Relaxed structures: HgZn2S2Te

One point defect at a time was put into HgZn2S2Te: S-on-Te antisite; Hg vacancy; S-on-Hg antisite. The perfect cell has 24 atoms. Its lattice was held, and the atoms relaxed.

HgZn2S2Te (P3m1), relaxed in r2SCAN+D3(BJ)-ATM:
{"group": "P3m1", "cell": {"a": 4.095, "c": 10.052}, "sites": [["Hg", "1b", "1/3", "2/3", 0.6699], ["S", "1b", "1/3", "2/3", 0.9233], ["S", "1c", "2/3", "1/3", 0.5762], ["Te", "1a", 0, 0, 0.2473], ["Zn", "1a", 0, 0, 0.9859], ["Zn", "1c", "2/3", "1/3", 0.3475]]}

A neutral S-on-Te antisite in HgZn2S2Te (P3m1), 24-atom cell, relaxed in r2SCAN:
{"group": "P3m1", "cell": {"a": 8.226, "c": 10.09}, "sites": [["Hg", "1a", 0, 0, 0.6522], ["Hg", "3d", 0.0029, 0.5014, 0.6756], ["S", "1a", 0, 0, 0.9141], ["S", "1b", "1/3", "2/3", 0.2484], ["S", "1c", "2/3", "1/3", 0.5813], ["S", "3d", 0.004, 0.502, 0.9293], ["S", "3d", 0.1704, 0.3409, 0.5695], ["Te", "3d", 0.3322, 0.1661, 0.2491], ["Zn", "1b", "1/3", "2/3", 0.0069], ["Zn", "1c", "2/3", "1/3", 0.3504], ["Zn", "3d", 0.1792, 0.3584, 0.3381], ["Zn", "3d", 0.3305, 0.1653, 0.9874]]}

A neutral S-on-Te antisite in HgZn2S2Te (P3m1), 24-atom cell, relaxed in PBEsol:
{"group": "P3m1", "cell": {"a": 8.161, "c": 10.02}, "sites": [["Hg", "1c", "2/3", "1/3", 0.6537], ["Hg", "3d", 0.1651, 0.3303, 0.6751], ["S", "1a", 0, 0, 0.2481], ["S", "1b", "1/3", "2/3", 0.5821], ["S", "1c", "2/3", "1/3", 0.914], ["S", "3d", 0.1647, 0.3295, 0.9288], ["S", "3d", 0.3264, 0.1632, 0.5703], ["Te", "3d", 0.5007, 0.0013, 0.2489], ["Zn", "1a", 0, 0, 0.0063], ["Zn", "1b", "1/3", "2/3", 0.3511], ["Zn", "3d", 0.308, 0.154, 0.3386], ["Zn", "3d", 0.5012, 0.0023, 0.9867]]}

A neutral S-on-Te antisite in HgZn2S2Te (P3m1), 24-atom cell, relaxed in r2SCAN+D3(BJ)-ATM:
{"group": "P3m1", "cell": {"a": 8.19, "c": 10.052}, "sites": [["Hg", "1a", 0, 0, 0.652], ["Hg", "3d", 0.0029, 0.5015, 0.6761], ["S", "1a", 0, 0, 0.9139], ["S", "1b", "1/3", "2/3", 0.248], ["S", "1c", "2/3", "1/3", 0.5814], ["S", "3d", 0.004, 0.502, 0.9296], ["S", "3d", 0.1705, 0.341, 0.5694], ["Te", "3d", 0.3321, 0.1661, 0.2489], ["Zn", "1b", "1/3", "2/3", 0.0069], ["Zn", "1c", "2/3", "1/3", 0.3506], ["Zn", "3d", 0.1793, 0.3585, 0.338], ["Zn", "3d", 0.3304, 0.1652, 0.9871]]}

A neutral Hg vacancy in HgZn2S2Te (P3m1), 24-atom cell, relaxed in r2SCAN:
{"group": "P3m1", "cell": {"a": 8.226, "c": 10.09}, "sites": [["Hg", "3d", 0.0222, 0.5111, 0.6546], ["S", "1a", 0, 0, 0.9192], ["S", "1c", "2/3", "1/3", 0.5842], ["S", "3d", 0.0009, 0.5005, 0.9201], ["S", "3d", 0.1525, 0.305, 0.5876], ["Te", "1b", "1/3", "2/3", 0.2523], ["Te", "3d", 0.3334, 0.1667, 0.2465], ["Zn", "1b", "1/3", "2/3", 0.9777], ["Zn", "1c", "2/3", "1/3", 0.3608], ["Zn", "3d", 0.1653, 0.3307, 0.3657], ["Zn", "3d", 0.3237, 0.1618, 0.971]]}

A neutral Hg vacancy in HgZn2S2Te (P3m1), 24-atom cell, relaxed in PBEsol:
{"group": "P3m1", "cell": {"a": 8.161, "c": 10.02}, "sites": [["Hg", "3d", 0.0216, 0.5108, 0.6549], ["S", "1a", 0, 0, 0.9165], ["S", "1c", "2/3", "1/3", 0.5846], ["S", "3d", 0.0007, 0.5004, 0.9195], ["S", "3d", 0.1516, 0.3032, 0.5889], ["Te", "1b", "1/3", "2/3", 0.2513], ["Te", "3d", 0.3328, 0.1664, 0.2456], ["Zn", "1b", "1/3", "2/3", 0.9775], ["Zn", "1c", "2/3", "1/3", 0.3603], ["Zn", "3d", 0.1657, 0.3313, 0.3664], ["Zn", "3d", 0.3236, 0.1618, 0.9714]]}

A neutral Hg vacancy in HgZn2S2Te (P3m1), 24-atom cell, relaxed in r2SCAN+D3(BJ)-ATM:
{"group": "P3m1", "cell": {"a": 8.19, "c": 10.052}, "sites": [["Hg", "3d", 0.0232, 0.5116, 0.6542], ["S", "1a", 0, 0, 0.9169], ["S", "1c", "2/3", "1/3", 0.5841], ["S", "3d", 0.001, 0.5005, 0.9203], ["S", "3d", 0.151, 0.3019, 0.589], ["Te", "1b", "1/3", "2/3", 0.2532], ["Te", "3d", 0.333, 0.1665, 0.2458], ["Zn", "1b", "1/3", "2/3", 0.9782], ["Zn", "1c", "2/3", "1/3", 0.3604], ["Zn", "3d", 0.165, 0.3299, 0.3666], ["Zn", "3d", 0.3237, 0.1618, 0.97]]}

A neutral S-on-Hg antisite in HgZn2S2Te (P3m1), 24-atom cell, spin-polarized, relaxed in r2SCAN:
24
Lattice="8.2263 0 0 -4.1131 7.1242 0 0 0 10.0897" pbc="T T T"
Te 2.001 3.536 2.347
Te 4.142 0.02 2.47
Te 6.097 3.584 2.48
Te 4.091 7.058 2.48
Zn 2.041 1.175 3.505
Zn -0.025 4.749 3.51
Zn 6.201 1.211 3.606
Zn 4.001 4.69 3.598
S 1.914 1.244 5.761
S -0.029 4.597 5.766
S 6.423 1.337 5.864
S 4.013 4.698 5.859
Hg 4.136 2.125 6.403
Hg -2.044 5.949 6.387
Hg 1.839 6.089 6.4
S 0.787 2.811 8.27
S 4.142 2.349 9.175
S -2.075 5.936 9.193
S 2.038 5.982 9.173
S -0.537 2.072 9.55
Zn 2.34 3.733 9.782
Zn 4.107 0.004 9.892
Zn 5.913 3.689 9.909
Zn 4.081 6.848 9.91

A neutral S-on-Hg antisite in HgZn2S2Te (P3m1), 24-atom cell, spin-polarized, relaxed in PBEsol:
24
Lattice="8.1606 0 0 -4.0803 7.0673 0 0 0 10.0197" pbc="T T T"
Te 1.98 3.505 2.304
Te 4.099 0.014 2.452
Te 6.042 3.555 2.457
Te 4.055 6.997 2.457
Zn 2.018 1.172 3.49
Zn -0.022 4.7 3.496
Zn 6.142 1.196 3.58
Zn 3.955 4.645 3.573
S 1.901 1.248 5.74
S -0.015 4.554 5.746
S 6.381 1.331 5.822
S 3.997 4.67 5.824
Hg 4.116 2.134 6.385
Hg -2.006 5.914 6.366
Hg 1.854 6.038 6.383
S 0.759 2.775 8.155
S 4.108 2.318 9.095
S -2.066 5.886 9.114
S 2.01 5.94 9.093
S -0.49 2.081 9.564
Zn 2.29 3.685 9.659
Zn 5.869 3.647 9.834
Zn 4.038 6.804 9.835
Zn -0.019 7.065 9.818

A neutral S-on-Hg antisite in HgZn2S2Te (P3m1), 24-atom cell, spin-polarized, relaxed in r2SCAN+D3(BJ)-ATM:
24
Lattice="8.1897 0 0 -4.0949 7.0925 0 0 0 10.0524" pbc="T T T"
Te 1.988 3.518 2.329
Te 4.128 0.022 2.463
Te 6.066 3.57 2.469
Te 4.072 7.022 2.468
Zn 2.031 1.169 3.491
Zn -0.025 4.726 3.497
Zn 6.181 1.21 3.602
Zn 3.976 4.665 3.592
S 1.897 1.242 5.741
S -0.03 4.567 5.748
S 3.987 4.673 5.847
S 6.414 1.341 5.854
Hg 4.121 2.106 6.386
Hg -2.038 5.921 6.368
Hg 1.824 6.069 6.383
S 0.782 2.797 8.222
S 4.125 2.336 9.139
S 2.026 5.959 9.137
S -2.061 5.913 9.155
S -0.528 2.067 9.52
Zn 2.326 3.715 9.734
Zn 4.089 0.004 9.854
Zn 5.892 3.673 9.868
Zn 4.064 6.823 9.868
